MgTl2SnS4 (I-42m)

The starting structure is a calculated one, made by putting other elements into a structure from the Materials Project or the Crystallography Open Database and relaxing it with the learned potential PET-OMat.

Method
HSE06: hybrid DFT (our DFT code), gave the structure
r2SCAN: meta-GGA DFT (our DFT code), relaxed for itself
PET-OMAD-S: machine-learned potential, relaxed for itself

Computing times, on virtual CPUs of a shared AMD EPYC server
Method | k-points | One run
HSE06 (our DFT code) | 5×5×5 | 81 s on 2 CPUs
HSE06 (VASP) | 3×3×3 | not given
r2SCAN (our DFT code) | 5×5×5 | 35 s on 1 CPU
r2SCAN+rVV10 (VASP) | 5×5×5 | not given
DD-RSH-CAM (our DFT code) | 3×3×3 | 72 s on 1 CPU
PET-OMAD-S | n/a | under 1 s on 1 CPU
One run is the wall time to compute the 8-atom cell from scratch, at fixed geometry with those k-points, plus any analysis of its bands, orbitals and charges, which differs between methods. One run of DD-RSH-CAM (our DFT code) leaves out the run for its permittivity. Semilocal runs correct the energies, forces and stresses of HSE06 (VASP) for a coarse k-mesh, and a single run's time leaves them out.

Spin-orbit coupling is left out of the properties listed below, though the crystal holds Tl. The formation energy's elemental references include the S8 molecule.

Structure
The crystal is tetragonal (I-42m). Its primitive cell in extended XYZ format, in Å:
8
Lattice="-3.9746 3.9746 3.29 3.9746 -3.9746 3.29 3.9746 3.9746 -3.29" pbc="T T T"
Mg 0 0 0
S -1.284 1.284 1.711
S 1.284 1.284 4.869
S 1.284 -1.284 1.711
S 2.69 2.69 1.579
Sn 0 0 3.29
Tl 3.975 0 0
Tl 0 3.975 0

Mg has 4 S at 2.50 Å; Sn has 4 S at 2.41 Å.

Properties
Property | HSE06 | r2SCAN | PET-OMAD-S
Band gap (eV) | 1.49 | 1.21 | n/a
Formation energy (eV/atom) | −0.713 | −0.799 | −0.647
Volume per atom (Å³) | 25.99 | 25.68 | 24.31
Bulk modulus (GPa) | n/a | n/a | 31
Harmonic-mean electron mass (m_e) | n/a | 0.356 | n/a
Harmonic-mean hole mass (m_e) | n/a | 0.63 | n/a

In HSE06 the gap is direct. PBEsol in our DFT code disagrees on the band gap, giving 0.62 eV. AK13 in the program VASP disagrees on the harmonic-mean hole mass, giving 0.89 m_e.

Stability
At 0 K, PBEsol in our DFT code finds a vibration that is very soft or unstable.